Relaxed structures: SrPtZn

Biaxial strain was applied to SrPtZn in the (001) plane. Positive strain is tensile. Indices refer to the conventional cell of the ordered crystal (Ima2). The atoms and the rest of the lattice relaxed, so that the only stress is the imposed one.

SrPtZn (Ima2), -1.6% biaxial strain in the (001) plane, relaxed in PBE (GPAW) (doubtful):
{"group": "Ima2", "cell": {"a": 4.629, "b": 7.758, "c": 7.453}, "sites": [["Pt", "4b", 0.25, 0.6042, 0.813], ["Sr", "4b", 0.25, 0.195, 0.007], ["Zn", "4b", 0.25, 0.5928, 0.1801]]}

SrPtZn (Ima2), -0.8% biaxial strain in the (001) plane, relaxed in PBE (GPAW):
{"group": "Ima2", "cell": {"a": 4.666, "b": 7.821, "c": 7.398}, "sites": [["Pt", "4b", 0.25, 0.604, 0.8126], ["Sr", "4b", 0.25, 0.1953, 0.0073], ["Zn", "4b", 0.25, 0.5936, 0.1801]]}

SrPtZn (Ima2), +0.8% biaxial strain in the (001) plane, relaxed in PBE (GPAW):
{"group": "Ima2", "cell": {"a": 4.742, "b": 7.948, "c": 7.296}, "sites": [["Pt", "4b", 0.25, 0.6041, 0.8117], ["Sr", "4b", 0.25, 0.1958, 0.0083], ["Zn", "4b", 0.25, 0.5952, 0.1801]]}

SrPtZn (Ima2), +1.6% biaxial strain in the (001) plane, relaxed in PBE (GPAW):
{"group": "Ima2", "cell": {"a": 4.779, "b": 8.011, "c": 7.248}, "sites": [["Pt", "4b", 0.25, 0.6044, 0.8111], ["Sr", "4b", 0.25, 0.1959, 0.0089], ["Zn", "4b", 0.25, 0.596, 0.18]]}

SrPtZn (Ima2), +1.6% biaxial strain in the (001) plane, other dimensions held, relaxed in PBE (GPAW):
{"group": "Ima2", "cell": {"a": 4.779, "b": 8.011, "c": 7.345}, "sites": [["Pt", "4b", 0.25, 0.6042, 0.8121], ["Sr", "4b", 0.25, 0.1963, 0.0084], ["Zn", "4b", 0.25, 0.5969, 0.1795]]}
